Relaxed structures: Sc3Rh2PdGa3

Films of Sc3Rh2PdGa3 with (10-10) faces were cut to different thicknesses. Each has the bulk's composition, and bare surfaces. Indices refer to the conventional cell of the ordered crystal (P-62m). The in-plane lattice was held at the bulk's, and all atoms relaxed.

Sc3Rh2PdGa3 (P-62m), relaxed in PBEsol:
{"group": "P-62m", "cell": {"a": 7.163, "c": 3.335}, "sites": [["Ga", "3g", 0, 0.7258, 0.5], ["Pd", "1a", 0, 0, 0], ["Rh", "2d", "1/3", "2/3", 0.5], ["Sc", "3f", 0, 0.3998, 0]]}

The (10-10) surface of Sc3Rh2PdGa3 (P-62m), 6.2 Å film, relaxed in r2SCAN:
9
Lattice="7.1897 0 0 0 3.3821 0 0 0 17.9591" pbc="T T F"
Sc 5.19 0 6.681
Rh 7.118 1.691 6.986
Ga 2.516 1.691 7.288
Sc 0.655 0 8.98
Pd 3.658 0 8.98
Ga 5.583 1.691 8.98
Ga 2.516 1.691 10.671
Rh 7.118 1.691 10.973
Sc 5.19 0 11.279

The (10-10) surface of Sc3Rh2PdGa3 (P-62m), 6.2 Å film, relaxed in PBEsol:
9
Lattice="7.1625 0 0 0 3.3354 0 0 0 17.9591" pbc="T T F"
Sc 5.174 0 6.687
Rh 7.103 1.668 7.007
Ga 2.51 1.668 7.244
Sc 0.658 0 8.98
Pd 3.615 0 8.98
Ga 5.548 1.668 8.98
Ga 2.51 1.668 10.715
Rh 7.103 1.668 10.952
Sc 5.174 0 11.272

The (10-10) surface of Sc3Rh2PdGa3 (P-62m), 12.4 Å film, relaxed in r2SCAN:
18
Lattice="7.1897 0 0 0 3.3821 0 0 0 24.162" pbc="T T F"
Sc 5.223 0 6.696
Rh 7.138 1.691 7.001
Ga 2.541 1.691 7.105
Pd 3.587 0 8.927
Sc 0.67 0 9.002
Ga 5.547 1.691 9.04
Ga 2.616 1.691 10.638
Rh 7.187 1.691 11.065
Sc 5.035 0 11.474
Sc 1.44 0 12.688
Rh 3.592 1.691 13.097
Ga 6.211 1.691 13.524
Ga 1.952 1.691 15.122
Sc 4.265 0 15.16
Pd 7.182 0 15.235
Ga 6.136 1.691 17.057
Rh 3.543 1.691 17.161
Sc 1.628 0 17.466

The (10-10) surface of Sc3Rh2PdGa3 (P-62m), 12.4 Å film, relaxed in PBEsol:
18
Lattice="7.1625 0 0 0 3.3354 0 0 0 24.162" pbc="T T F"
Sc 5.213 0 6.71
Rh 7.118 1.668 7.029
Ga 2.521 1.668 7.108
Pd 3.568 0 8.923
Sc 0.674 0 9.019
Ga 5.526 1.668 9.053
Ga 2.606 1.668 10.649
Rh 7.159 1.668 11.071
Sc 5.009 0 11.465
Sc 1.428 0 12.697
Rh 3.578 1.668 13.091
Ga 6.187 1.668 13.513
Sc 4.256 0 15.143
Ga 1.945 1.668 15.109
Pd 7.149 0 15.239
Rh 3.536 1.668 17.133
Ga 6.102 1.668 17.054
Sc 1.631 0 17.452

The (10-10) surface of Sc3Rh2PdGa3 (P-62m), 18.6 Å film, relaxed in r2SCAN:
27
Lattice="7.1897 0 0 0 3.3821 0 0 0 30.3648" pbc="T T F"
Sc 5.211 0 6.688
Rh 7.128 1.691 6.988
Ga 2.538 1.691 7.087
Pd 3.582 0 8.923
Sc 0.67 0 8.993
Ga 5.54 1.691 9.033
Ga 2.611 1.691 10.633
Rh 0.001 1.691 11.047
Sc 5.024 0 11.471
Sc 1.461 0 12.689
Rh 3.598 1.691 13.098
Ga 6.218 1.691 13.489
Pd 0.014 0 15.182
Sc 4.311 0 15.182
Ga 1.978 1.691 15.182
Ga 6.218 1.691 16.876
Rh 3.598 1.691 17.267
Sc 1.461 0 17.676
Sc 5.024 0 18.894
Rh 0.001 1.691 19.318
Ga 2.611 1.691 19.731
Ga 5.54 1.691 21.332
Sc 0.67 0 21.372
Pd 3.582 0 21.442
Ga 2.538 1.691 23.278
Rh 7.128 1.691 23.377
Sc 5.211 0 23.676

The (10-10) surface of Sc3Rh2PdGa3 (P-62m), 18.6 Å film, relaxed in PBEsol:
27
Lattice="7.1625 0 0 0 3.3354 0 0 0 30.3648" pbc="T T F"
Sc 5.207 0 6.717
Rh 7.113 1.668 7.031
Ga 2.52 1.668 7.109
Pd 3.567 0 8.93
Sc 0.676 0 9.025
Ga 5.523 1.668 9.061
Ga 2.603 1.668 10.654
Rh 0.004 1.668 11.066
Sc 4.999 0 11.478
Sc 1.447 0 12.708
Rh 3.579 1.668 13.106
Ga 6.184 1.668 13.488
Pd 0.006 0 15.182
Sc 4.295 0 15.182
Ga 1.971 1.668 15.182
Ga 6.184 1.668 16.876
Rh 3.579 1.668 17.258
Sc 1.447 0 17.657
Sc 4.999 0 18.886
Rh 0.004 1.668 19.299
Ga 2.603 1.668 19.711
Sc 0.676 0 21.34
Ga 5.523 1.668 21.304
Pd 3.567 0 21.435
Ga 2.52 1.668 23.255
Rh 7.113 1.668 23.334
Sc 5.207 0 23.648
